AuInSTe (I212121)

AuInSTe was derived from AgInSTe (I212121; itself made from AgInS2 by substitution) by replacing Ag by Au.

Structure relaxed by PBEsol in the program VASP. Relaxed separately: the machine-learned potential PET-OMat-S.

Computing times, on virtual CPUs of a shared server
Method | k-points | One run
PBEsol (VASP) | 6×6×6 | 4 min on 2 CPUs
LAK (VASP) | 6×6×6 | 11 min on 2 CPUs
PET-OMat-S | n/a | under 1 s on 1 CPU
One run is the wall time to compute the 8-atom cell from scratch, at fixed geometry with those k-points, plus any analysis of its bands, orbitals and charges, which differs between methods.

A machine-learned potential finds that this structure, once disturbed, distorts and gains at least 46 meV per atom. The formation energy's elemental references include the S8 molecule.

The crystal is orthorhombic (I212121). Its primitive cell in extended XYZ format, in Å:
8
Lattice="-3.0014 -3.0344 -6.096 3.0014 3.0344 -6.096 3.0014 -3.0344 6.096" pbc="T T T"
S 1.52 -3.034 3.048
S 1.482 -3.034 -3.048
Au 3.001 -1.517 -4.248
Au 0 -1.517 -7.944
In 0 -1.517 -1.629
In 3.001 -1.517 1.629
Te 1.501 -0.161 -6.096
Te -1.501 -2.874 -6.096

In has 2 S at 2.55 and 2 Te at 2.78 Å.

At 0 K, PET-OMat-S finds a vibration that is very soft or unstable.

Method | Formation energy (eV/atom) | Volume per atom (Å³)
PBEsol | −0.195 | 27.76
PET-OMat-S | −0.242 | 29.33

It has no band gap in PBEsol.